Relaxed structures: Sn5Ge

In Sn5Ge, one Sn atom in 20 (site 8 of 10) was replaced by Al, In or Sb. All runs used one cell of 24 atoms, in which the atoms and the lattice relaxed.

Sn5Ge (P1), relaxed in PBEsol:
24
Lattice="-2.6192 -4.5279 7.3963 2.6241 -4.5345 -7.3987 11.7566 2.2593 -0.0134" pbc="T T T"
Sn 7.855 -4.538 -5.466
Sn 11.784 -2.274 -5.431
Sn 3.939 -6.799 -2.764
Ge 7.878 -4.536 -2.795
Sn 3.936 -2.267 -2.763
Ge 11.717 -2.272 -2.766
Sn 10.443 -4.538 -1.977
Sn 10.441 -0.007 -1.976
Sn 2.505 -4.534 -1.892
Sn 6.668 -2.271 -1.911
Sn 6.562 -6.799 0.932
Sn 2.618 -4.531 0.914
Sn 10.413 -4.535 0.871
Sn 6.559 -2.268 0.933
Sn 2.615 0 0.915
Sn 10.411 -0.004 0.872
Sn 1.282 -6.798 1.838
Sn 1.28 -2.267 1.839
Sn 5.233 -4.534 1.931
Sn 9.163 -2.27 1.967
Ge 5.256 -4.532 4.602
Ge 9.096 -2.268 4.631
Sn -0.116 -4.531 5.506
Sn 4.046 -2.268 5.486

Al substituting for Sn (site 8 of 10) in Sn5Ge (P1), 1 in 20, relaxed in PBEsol:
24
Lattice="-2.5871 -4.4924 7.359 2.5841 -4.4934 -7.3607 11.7018 2.2502 0.0237" pbc="T T T"
Sn 7.864 -4.378 -5.452
Sn 11.564 -2.243 -5.4
Ge 7.81 -4.515 -2.79
Sn 3.952 -6.741 -2.725
Sn 3.929 -2.244 -2.738
Ge 11.656 -2.245 -2.744
Sn 2.477 -4.497 -1.875
Sn 10.358 -4.481 -1.93
Sn 6.65 -2.244 -1.862
Sn 10.363 -0.004 -1.929
Sn 6.641 -6.738 -1.769
Al 6.532 -6.737 0.927
Sn 2.645 -4.486 0.928
Sn 10.351 -4.525 0.912
Sn 2.656 -0.005 0.929
Sn 10.358 0.039 0.915
Sn 6.48 -2.246 0.978
Sn 1.273 -6.74 1.826
Sn 1.275 -2.241 1.846
Sn 5.273 -4.604 1.909
Sn 9.104 -2.242 1.966
Ge 5.227 -4.468 4.572
Ge 9.057 -2.242 4.628
Sn -0.115 -4.486 5.485

In substituting for Sn (site 8 of 10) in Sn5Ge (P1), 1 in 20, relaxed in PBEsol:
24
Lattice="-2.6043 -4.5097 7.4054 2.599 -4.5136 -7.4097 11.7481 2.2626 0.0149" pbc="T T T"
Sn 7.838 -4.462 -5.467
Sn 11.715 -2.242 -5.398
Ge 7.847 -4.526 -2.807
Sn 3.937 -2.255 -2.763
Ge 11.719 -2.252 -2.74
Sn 10.407 -4.503 -1.952
Sn 10.412 0.002 -1.953
Sn 2.505 -4.517 -1.873
Sn 6.665 -2.251 -1.888
In 6.569 -6.77 0.914
Sn 2.647 -4.496 0.935
Sn 10.41 -4.521 0.904
Sn 2.627 -0.013 0.926
Sn 10.384 0.026 0.899
Sn 6.517 -2.252 0.965
Sn 1.29 -6.759 1.841
Sn 1.253 -2.26 1.841
Sn 5.255 -4.558 1.949
Sn 9.136 -2.252 1.979
Ge 5.249 -4.488 4.603
Sn 1.347 -2.256 4.635
Ge 9.093 -2.248 4.65
Sn -0.114 -4.505 5.517
Sn 4.053 -2.251 5.539

Sb substituting for Sn (site 8 of 10) in Sn5Ge (P1), 1 in 20, relaxed in PBEsol:
24
Lattice="-2.6307 -4.542 7.4476 2.6254 -4.5298 -7.4419 11.7776 2.2748 -0.0191" pbc="T T T"
Sn 5.235 -4.509 -6.54
Sn 7.839 -4.571 -5.474
Sn 11.842 -2.263 -5.455
Sn 3.914 -6.799 -2.777
Ge 7.909 -4.51 -2.792
Sn 3.931 -2.268 -2.784
Ge 11.712 -2.259 -2.782
Sn 10.469 -4.536 -1.982
Sn 10.468 0.017 -1.983
Sn 2.492 -4.526 -1.915
Sn 6.656 -2.262 -1.928
Sb 6.562 -6.802 0.941
Sn 2.586 -4.557 0.897
Sn 10.411 -4.519 0.867
Sn 6.606 -2.268 0.922
Sn 10.451 -0.011 0.871
Sn 1.257 -6.811 1.868
Sn 1.315 -2.259 1.863
Sn 5.198 -4.489 1.964
Sn 9.192 -2.258 1.998
Ge 5.275 -4.555 4.65
Ge 9.114 -2.268 4.663
Sn -0.118 -4.544 5.543
Sn 4.038 -2.264 5.466
